Relaxed structures: Ag5NiSn2

Shear strain was applied to Ag5NiSn2 between [001] and [010]. The strain is the decrease of the right angle between them, in hundredths of a radian. Indices refer to the conventional cell of the ordered crystal (Pmm2). Only the atoms relaxed in the strained cells.

Ag5NiSn2 (Pmm2), relaxed in PBEsol (VASP):
{"group": "Pmm2", "cell": {"a": 4.617, "b": 5.774, "c": 5.152}, "sites": [["Ag", "1c", 0.5, 0, 0.6738], ["Ag", "2g", 0, 0.2582, 0.8445], ["Ag", "2h", 0.5, 0.2553, 0.1569], ["Ni", "1b", 0, 0.5, 0.3563], ["Sn", "1a", 0, 0, 0.3341], ["Sn", "1d", 0.5, 0.5, 0.6328]]}

Ag5NiSn2 (Pmm2), +2.25% shear strain between [001] and [010], relaxed in PBEsol (VASP):
{"group": "Pm", "cell": {"a": 5.152, "b": 4.617, "c": 5.775, "beta": 91.29}, "sites": [["Ag", "1a", 0.8425, 0, 0.7454], ["Ag", "1a", 0.8465, 0, 0.2618], ["Ag", "1b", 0.156, 0.5, 0.253], ["Ag", "1b", 0.1578, 0.5, 0.7423], ["Ag", "1b", 0.6736, 0.5, 0.9988], ["Ni", "1a", 0.3566, 0, 0.4975], ["Sn", "1a", 0.3341, 0, 0.002], ["Sn", "1b", 0.633, 0.5, 0.4992]]}

Ag5NiSn2 (Pmm2), +2.25% shear strain between [001] and [010], relaxed in r2SCAN (VASP):
{"group": "Pm", "cell": {"a": 5.212, "b": 4.654, "c": 5.841, "beta": 91.29}, "sites": [["Ag", "1a", 0.8415, 0, 0.7465], ["Ag", "1a", 0.8462, 0, 0.2628], ["Ag", "1b", 0.1542, 0.5, 0.2553], ["Ag", "1b", 0.1585, 0.5, 0.743], ["Ag", "1b", 0.6729, 0.5, 0.9984], ["Ni", "1a", 0.3649, 0, 0.4902], ["Sn", "1a", 0.3308, 0, 0.0049], ["Sn", "1b", 0.6309, 0.5, 0.499]]}

Ag5NiSn2 (Pmm2), +4.5% shear strain between [001] and [010], relaxed in PBEsol (VASP):
{"group": "Pm", "cell": {"a": 5.153, "b": 4.617, "c": 5.776, "beta": 92.58}, "sites": [["Ag", "1a", 0.8401, 0, 0.7496], ["Ag", "1a", 0.8487, 0, 0.2658], ["Ag", "1b", 0.1551, 0.5, 0.2504], ["Ag", "1b", 0.1585, 0.5, 0.7394], ["Ag", "1b", 0.6726, 0.5, 0.9974], ["Ni", "1a", 0.3576, 0, 0.4953], ["Sn", "1a", 0.3341, 0, 0.0042], ["Sn", "1b", 0.6334, 0.5, 0.498]]}

Ag5NiSn2 (Pmm2), +4.5% shear strain between [001] and [010], relaxed in r2SCAN (VASP):
{"group": "Pm", "cell": {"a": 5.213, "b": 4.654, "c": 5.842, "beta": 92.58}, "sites": [["Ag", "1a", 0.8388, 0, 0.7507], ["Ag", "1a", 0.8484, 0, 0.2669], ["Ag", "1b", 0.1529, 0.5, 0.2536], ["Ag", "1b", 0.1594, 0.5, 0.7408], ["Ag", "1b", 0.6718, 0.5, 0.9972], ["Ni", "1a", 0.3668, 0, 0.485], ["Sn", "1a", 0.3303, 0, 0.0077], ["Sn", "1b", 0.6315, 0.5, 0.4981]]}

Ag5NiSn2 (Pmm2), +6.75% shear strain between [001] and [010], relaxed in PBEsol (VASP):
{"group": "Pm", "cell": {"a": 5.155, "b": 4.617, "c": 5.778, "beta": 93.87}, "sites": [["Ag", "1a", 0.8379, 0, 0.7541], ["Ag", "1a", 0.8505, 0, 0.2701], ["Ag", "1b", 0.154, 0.5, 0.2477], ["Ag", "1b", 0.159, 0.5, 0.7364], ["Ag", "1b", 0.671, 0.5, 0.9963], ["Ni", "1a", 0.3597, 0, 0.4917], ["Sn", "1a", 0.3341, 0, 0.0064], ["Sn", "1b", 0.6339, 0.5, 0.4972]]}

Ag5NiSn2 (Pmm2), +6.75% shear strain between [001] and [010], relaxed in r2SCAN (VASP):
{"group": "Pm", "cell": {"a": 5.215, "b": 4.654, "c": 5.844, "beta": 93.87}, "sites": [["Ag", "1a", 0.8359, 0, 0.7555], ["Ag", "1a", 0.8509, 0, 0.2714], ["Ag", "1b", 0.152, 0.5, 0.2512], ["Ag", "1b", 0.1596, 0.5, 0.7382], ["Ag", "1b", 0.67, 0.5, 0.9965], ["Ni", "1a", 0.3692, 0, 0.4799], ["Sn", "1a", 0.3302, 0, 0.0098], ["Sn", "1b", 0.6322, 0.5, 0.4974]]}
